CoC2N2Se2 (P-1)

This crystal was built from CuC2N2S2 (P-1) by replacing S by Se, then replacing Cu by Co. The last r2SCAN+rVV10 run on this cell left a force of 0.07 eV/Å, so it isn't at rest in the electronic state that this run found.

Method
The geometry is from r2SCAN+rVV10 (our DFT code, 500 eV cutoff) under symmetry constraints. Single-point runs followed with the hybrid HSE06 (our DFT code) and PBEsol+SOC (VASP). Values from rVV10 (our DFT code) follow a separate relaxation.

Computing times, on virtual CPUs of a shared AMD EPYC server
Method | k-points | One run
r2SCAN+rVV10 (our DFT code) | 9×7×6 | 2.1 min on 2 CPUs
rVV10 (our DFT code) | 9×7×6 | 3 min on 1 CPU
PBEsol+SOC (VASP) | 9×7×6 | not given
r2SCAN+rVV10 (our DFT code, second run) | 9×7×6 | 2.6 min on 2 CPUs
mTASK (VASP) | 9×7×6 | not given
HSE06 (our DFT code) | 5×4×3 | 2.2 min on 2 CPUs
PBEsol+DMFT (w2dynamics) | 10×6×6 | not given
One run is the wall time to compute the 7-atom cell from scratch, at fixed geometry with those k-points, plus any analysis of its bands, orbitals and charges, which differs between methods. DMFT's k-points and times are for primitive cells, which can have fewer atoms, and one run covers its bands and all the iterations of its loop.

The formation energy's elemental references include diamond-cubic C. Bulk CoC2N2Se2 was computed with parallel spins. At its relaxed geometry under rVV10, the lower of two antiparallel starts ends within 15 meV per magnetic atom, so the true order is left open.

Structure
The crystal is triclinic (P-1). Its primitive cell in extended XYZ format, in Å:
7
Lattice="3.7576 0.0389 -0.085 1.6441 5.2461 -0.0355 0.3822 1.1293 5.9252" pbc="T T T"
C 2.05 3.651 4.663
C 3.734 2.763 1.142
N 2.05 4.756 5.026
N 3.734 1.659 0.778
Se 2.022 1.894 4.266
Se 3.762 4.521 1.539
Co 0 0 0

Properties
Property | r2SCAN+rVV10 | HSE06 | rVV10 | PBEsol+SOC
Band gap (eV) | 0.34 | 1.68 | 0.10 | 0.02
Formation energy (eV/atom) | 0.217 | n/a | 0.225 | n/a
Spin moment per atom (μB) | 0.14 | 0.14 | 0.14 | 0.14
Volume per atom (Å³) | 16.66 | n/a | 16.98 | n/a
Bulk modulus (GPa) | n/a | n/a | 29 | n/a
Harmonic-mean electron mass (m_e) | 1.843 | n/a | n/a | n/a

In r2SCAN+rVV10 the valence edge is mainly Se p and Co d. mTASK in the program VASP disagrees on the spin moment per atom, giving 0.43 μB. Dynamical mean-field theory (PBEsol+DMFT in w2dynamics; U = 8.1 eV and J = 0.88 eV on Co d; a static U of 6 eV on N p and 3 eV on Se p) describes the paramagnet at 600 K. Such results depend on U and J, and some true Mott insulators stay metals. The paramagnet is a metal whose quasiparticles are damped, so its mass enhancement is rough. It has a mass enhancement of 3.5 and unscreened d moments of up to 1.0 μB.

Stability
At 0 K, r2SCAN+rVV10 finds no imaginary vibration at the zone centre. In r2SCAN+rVV10 it is unstable against its elements.